Relaxed structures: Te

Biaxial strain was applied to pure Te in the (001) plane. Positive strain is tensile. The atoms and the rest of the lattice relaxed, so that the only stress is the imposed one.

Te (Pm-3m), relaxed in PBE (Quantum ESPRESSO):
{"group": "Pm-3m", "cell": {"a": 3.199}, "sites": [["Te", "1b", 0.5, 0.5, 0.5]]}

Te (Pm-3m), -1.2% biaxial strain in the (001) plane, relaxed in PBE (Quantum ESPRESSO):
{"group": "P4/mmm", "cell": {"a": 3.161, "c": 3.219}, "sites": [["Te", "1d", 0.5, 0.5, 0.5]]}

Te (Pm-3m), -2.4% biaxial strain in the (001) plane, relaxed in PBE (Quantum ESPRESSO):
{"group": "P4/mmm", "cell": {"a": 3.122, "c": 3.255}, "sites": [["Te", "1d", 0.5, 0.5, 0.5]]}

Te (Pm-3m), -3.6% biaxial strain in the (001) plane, relaxed in PBE (Quantum ESPRESSO):
{"group": "P4/mmm", "cell": {"a": 3.084, "c": 3.313}, "sites": [["Te", "1d", 0.5, 0.5, 0.5]]}

Te (Pm-3m), -3.6% biaxial strain in the (001) plane, other dimensions held, relaxed in PBE (Quantum ESPRESSO):
{"group": "P4/mmm", "cell": {"a": 3.084, "c": 3.199}, "sites": [["Te", "1d", 0.5, 0.5, 0.5]]}
